Tetragonal Ba2Ag2SeTeCl2 from first principles

This crystal was modelled from Ba2Ag2SeTeF2 (P4mm) by replacing F by Cl.

Method
HSE06: hybrid DFT (our DFT code), gave the structure
r2SCAN: meta-GGA DFT (our DFT code), relaxed for itself
HISS+SOC: hybrid DFT (our DFT code), relaxed for itself
PET-MAD-S 1.6+D3(BJ): machine-learned potential, relaxed for itself

Computing times, on virtual CPUs of a shared AMD EPYC server
Method | k-points | One run
HSE06 (our DFT code) | 6×6×3 | 84 s on 4 CPUs
r2SCAN (our DFT code) | 6×6×3 | 76 s on 1 CPU
SCAN (VASP) | 6×6×3 | not given
MN12-L (VASP) | 6×6×3 | not given
HISS+SOC (our DFT code) | 4×4×2 | 3.1 min on 8 CPUs
PET-MAD-S 1.6+D3(BJ) | n/a | under 1 s on 1 CPU
One run is the wall time to compute the 8-atom cell from scratch, at fixed geometry with those k-points, plus any analysis of its bands, orbitals and charges, which differs between methods. Semilocal runs correct the energies, forces and stresses of HISS+SOC (our DFT code) for a coarse k-mesh, and a single run's time leaves them out.

HISS is a doubly range-separated hybrid on PBE, with exact exchange only at middle range.

Structure
data_Ba2Ag2SeTeCl2
_symmetry_space_group_name_H-M 'P4mm'
_symmetry_Int_Tables_number 99
_cell_length_a 4.737
_cell_length_b 4.737
_cell_length_c 10.074
_cell_angle_alpha 90
_cell_angle_beta 90
_cell_angle_gamma 90
loop_
_atom_site_label
_atom_site_fract_x
_atom_site_fract_y
_atom_site_fract_z
Cl1 0 0.5 0.4848
Se1 0.5 0.5 0.1514
Ag1 0 0.5 0.9972
Te1 0 0 0.8307
Ba1 0 0 0.29
Ba2 0.5 0.5 0.6775

Properties
Property | HSE06 | r2SCAN | HISS+SOC | PET-MAD-S 1.6+D3(BJ)
Band gap (eV) | 2.34 | 2.00 | 2.50 | n/a
Formation energy (eV/atom) | −1.631 | −1.694 | n/a | −1.745
Volume per atom (Å³) | 28.25 | 28.10 | 28.10 | 27.40
Bulk modulus (GPa) | n/a | n/a | 37 | 38
Harmonic-mean electron mass (m_e) | n/a | 0.293 | 0.287 | n/a
Harmonic-mean hole mass (m_e) | n/a | 0.63 | 0.54 | n/a
Shear modulus (GPa) | n/a | n/a | 17 | 18

In HSE06 the gap is direct. LDA in the program Quantum ESPRESSO disagrees on the band gap, giving 1.25 eV.

Stability
At 0 K, HSE06 finds no imaginary vibration at the zone centre, though PBEsol in our DFT code finds a vibration that is very soft or unstable.